Fe3PtPd (P4mm)

This crystal was derived from Fe3PtNi (P4mm; itself made from Fe3Ni2 by substitution) by replacing Ni by Pd.

We optimised the atoms and lattice with plane-wave PBEsol in VASP, keeping the symmetry. We then ran r2SCAN (Quantum ESPRESSO) on the result. For comparison we relaxed it with the machine-learned potential MACE-MPA-0.

Computing times, on virtual CPUs of a shared server
Method | k-points | One run
PBEsol (VASP) | 11×11×2 | not given
r2SCAN (Quantum ESPRESSO) | 11×11×2 | 48 min on 16 CPUs
MACE-MPA-0 | n/a | under 1 s on 1 CPU
One run is the wall time to compute the 10-atom cell from scratch, at fixed geometry with those k-points, plus any analysis of its bands, orbitals and charges, which differs between methods.

The density of states is a broadened average over interpolated bands, and can be 20% or more from the value at the Fermi level itself. The spins were started parallel, and another order may lie lower.

The crystal is tetragonal (P4mm). Its primitive cell in POSCAR format:
Fe3PtPd
1.0
-2.6961 0 0
0 -2.6961 0
0 0 17.7293
Fe Pd Pt
6 2 2
Direct
0 0 0.9154
0 0 0.0858
0 0 0.292
0 0 0.4992
0 0 0.7077
0.5 0.5 0.0009
0.5 0.5 0.188
0.5 0.5 0.395
0.5 0.5 0.6032
0.5 0.5 0.8129

Property | PBEsol | MACE-MPA-0 | r2SCAN
Formation energy (eV/atom) | −0.068 | −0.093 | n/a
Spin moment per atom (μB) | 1.77 | n/a | 1.99
Volume per atom (Å³) | 12.89 | 13.61 | n/a
Bulk modulus (GPa) | n/a | 174 | n/a
Density of states at E_F (states/eV per atom) | 0.74 | n/a | 0.55

It has no band gap in PBEsol, and the states at the Fermi level are mainly Fe d. The force field EAM has no result, as it relaxes the parent to another structure.

At 0 K, MACE-MPA-0 finds no imaginary vibration in a supercell of 40 atoms.